Relaxed structures: Bi2FeAlO6

A uniaxial stress strained Bi2FeAlO6 along [0001]. Positive strain is tensile. The atoms and the rest of the lattice relaxed, so that the only stress is the imposed one.

Bi2FeAlO6 (R3), +0.75% uniaxial strain along [0001], spin-polarized, not the ground state, relaxed in PBEsol (VASP):
{"group": "R3", "cell": {"a": 5.468, "c": 13.658}, "sites": [["Al", "3a", 0, 0, 0.7168], ["Bi", "3a", 0, 0, 0.4924], ["Bi", "3a", 0, 0, 0.9969], ["Fe", "3a", 0, 0, 0.2235], ["O", "9b", 0.1048, 0.7668, 0.7849], ["O", "9b", 0.1169, 0.356, 0.2898]]}

Bi2FeAlO6 (R3), +1.5% uniaxial strain along [0001], spin-polarized, not the ground state, relaxed in PBEsol (VASP):
{"group": "R3", "cell": {"a": 5.462, "c": 13.76}, "sites": [["Al", "3a", 0, 0, 0.2834], ["Bi", "3a", 0, 0, 0.0021], ["Bi", "3a", 0, 0, 0.5067], ["Fe", "3a", 0, 0, 0.7766], ["O", "9b", 0.0046, 0.566, 0.5488], ["O", "9b", 0.0224, 0.451, 0.0437]]}

Bi2FeAlO6 (R3), +2.25% uniaxial strain along [0001], spin-polarized, not the ground state, relaxed in PBEsol (VASP):
{"group": "R3", "cell": {"a": 5.457, "c": 13.862}, "sites": [["Al", "3a", 0, 0, 0.2836], ["Bi", "3a", 0, 0, 0.0011], ["Bi", "3a", 0, 0, 0.5058], ["Fe", "3a", 0, 0, 0.7766], ["O", "9b", 0.0045, 0.5655, 0.5492], ["O", "9b", 0.0221, 0.4518, 0.0438]]}

Bi2FeAlO6 (R3), +2.25% uniaxial strain along [0001], other dimensions held, spin-polarized, not the ground state, relaxed in PBEsol (VASP):
{"group": "R3", "cell": {"a": 5.474, "c": 13.862}, "sites": [["Al", "3a", 0, 0, 0.7165], ["Bi", "3a", 0, 0, 0.4945], ["Bi", "3a", 0, 0, 0.9994], ["Fe", "3a", 0, 0, 0.2237], ["O", "9b", 0.1056, 0.7677, 0.784], ["O", "9b", 0.1186, 0.3556, 0.2893]]}
